Magnetic moments of V6Co8Ni8Ge7 (Fm-3m)

The starting structure is that of Ta6Co16Ge7 (Fm-3m), with Ta replaced by V, and the Co on one of its sites replaced by Ni.

Method
VASP relaxed the atoms and the lattice in PBE, with PBE PAW potentials (V_pv, Co, Ni_pv, Ge_d), a 520 eV cutoff, Gaussian smearing of 0.1 eV and 4×4×4 k-points along the computed cell's own vectors. The spins are collinear and spin–orbit coupling is left out, so no moment has an orbital part. An atom's moment is the part within a sphere round it, so the atoms' moments needn't add up to the cell's.

Computing times, on virtual CPUs of a shared Intel Xeon server
Method | k-points | Work | Runs | Total CPU time
PBE (VASP) | 4×4×4 | 1 cell of 29 atoms, relaxed | 2 | 2.2 h
A total includes any relaxation, mostly from another method's geometry, and further runs for band edges, spin states, other properties or references, whose cells and meshes can differ.

The PBE formation energy is against the pure elements, each relaxed by the same method, and has no fitted corrections. In a test on known compounds, such values lay typically 0.05 eV per atom from measured enthalpies, and over 0.18 in one case of ten. It doesn't show whether the crystal is stable against other compounds.

Structure
The crystal is cubic (Fm-3m). Its 29-atom cell in POSCAR format:
V6Co8Ni8Ge7
1.0
0 5.6187 5.6187
5.6187 0 5.6187
5.6187 5.6187 0
V Co Ni Ge
6 8 8 7
Direct
0.7114 0.2886 0.2886
0.7114 0.2886 0.7114
0.2886 0.7114 0.7114
0.2886 0.7114 0.2886
0.2886 0.2886 0.7114
0.7114 0.7114 0.2886
0.8819 0.8819 0.8819
0.1181 0.1181 0.6457
0.8819 0.8819 0.3543
0.1181 0.1181 0.1181
0.8819 0.3543 0.8819
0.6457 0.1181 0.1181
0.1181 0.6457 0.1181
0.3543 0.8819 0.8819
0.9897 0.3368 0.3368
0.6632 0.6632 0.0103
0.3368 0.3368 0.9897
0.6632 0.6632 0.6632
0.3368 0.3368 0.3368
0.3368 0.9897 0.3368
0.6632 0.0103 0.6632
0.0103 0.6632 0.6632
0.5 0.5 0
0 0.5 0
0 0 0
0.5 0 0.5
0 0 0.5
0 0.5 0.5
0.5 0 0

Spin moments in μB, in the same order of atoms:
PBE: 0.29 0.29 0.29 0.29 0.29 0.29 0.15 0.15 0.15 0.15 0.15 0.15 0.15 0.15 0.12 0.12 0.12 0.12 0.12 0.12 0.12 0.12 −0.01 −0.01 −0.01 −0.01 −0.01 −0.01 −0.01

Results
Net spin moment of the 29-atom cell: PBE gives 3.86 μB
Formation energy: PBE gives −0.177 eV/atom
Volume: PBE gives 12.23 Å³ per atom

In PBE the state given has parallel spins, and no gap or one of under 0.1 eV. Its spins started with sizes of 2.5 μB on V, 2.5 μB on Co and 1.5 μB on Ni. The crystal was relaxed from a start with parallel spins. No other order was tried, so the true one is left open. The relaxation kept the symmetry of the atoms and their starting spins. Any distortions of under 0.02 Å were then averaged out.